Relaxed structures: Li2AuP

In Li2AuP, one Li atom in 16 was replaced by Zn or Cd. All runs used one cell of 32 atoms, in which the atoms and the lattice relaxed.

Zn substituting for Li in Li2AuP (P63/mmc), 1 in 16, relaxed in PBE:
{"group": "P3m1", "cell": {"a": 8.606, "c": 7.784}, "sites": [["Au", "1c", "2/3", "1/3", 0.2488], ["Au", "1c", "2/3", "1/3", 0.6899], ["Au", "3d", 0.167, 0.3341, 0.2632], ["Au", "3d", 0.1672, 0.3344, 0.7659], ["Li", "1a", 0, 0, 0.5837], ["Li", "1b", "1/3", "2/3", 0.0662], ["Li", "1b", "1/3", "2/3", 0.4075], ["Li", "3d", 0.02, 0.51, 0.5764], ["Li", "3d", 0.328, 0.164, 0.0857], ["Li", "3d", 0.3519, 0.176, 0.4267], ["Li", "3d", 0.5139, 0.0279, 0.9161], ["P", "1a", 0, 0, 0.2418], ["P", "1b", "1/3", "2/3", 0.7397], ["P", "3d", 0.0013, 0.5006, 0.245], ["P", "3d", 0.3373, 0.1687, 0.7536], ["Zn", "1a", 0, 0, 0.9243]]}

Cd substituting for Li in Li2AuP (P63/mmc), 1 in 16, relaxed in PBE:
{"group": "P3m1", "cell": {"a": 8.632, "c": 7.842}, "sites": [["Au", "1a", 0, 0, 0.2965], ["Au", "1a", 0, 0, 0.72], ["Au", "3d", 0.5017, 0.0033, 0.2615], ["Au", "3d", 0.5021, 0.0042, 0.7329], ["Cd", "1b", "1/3", "2/3", 0.9415], ["Li", "1b", "1/3", "2/3", 0.5913], ["Li", "1c", "2/3", "1/3", 0.0819], ["Li", "1c", "2/3", "1/3", 0.4197], ["Li", "3d", 0.1523, 0.3045, 0.0867], ["Li", "3d", 0.1705, 0.341, 0.4257], ["Li", "3d", 0.3318, 0.1659, 0.5676], ["Li", "3d", 0.337, 0.1685, 0.9085], ["P", "1b", "1/3", "2/3", 0.2677], ["P", "1c", "2/3", "1/3", 0.7501], ["P", "3d", 0.1655, 0.331, 0.7537], ["P", "3d", 0.3325, 0.1662, 0.2405]]}
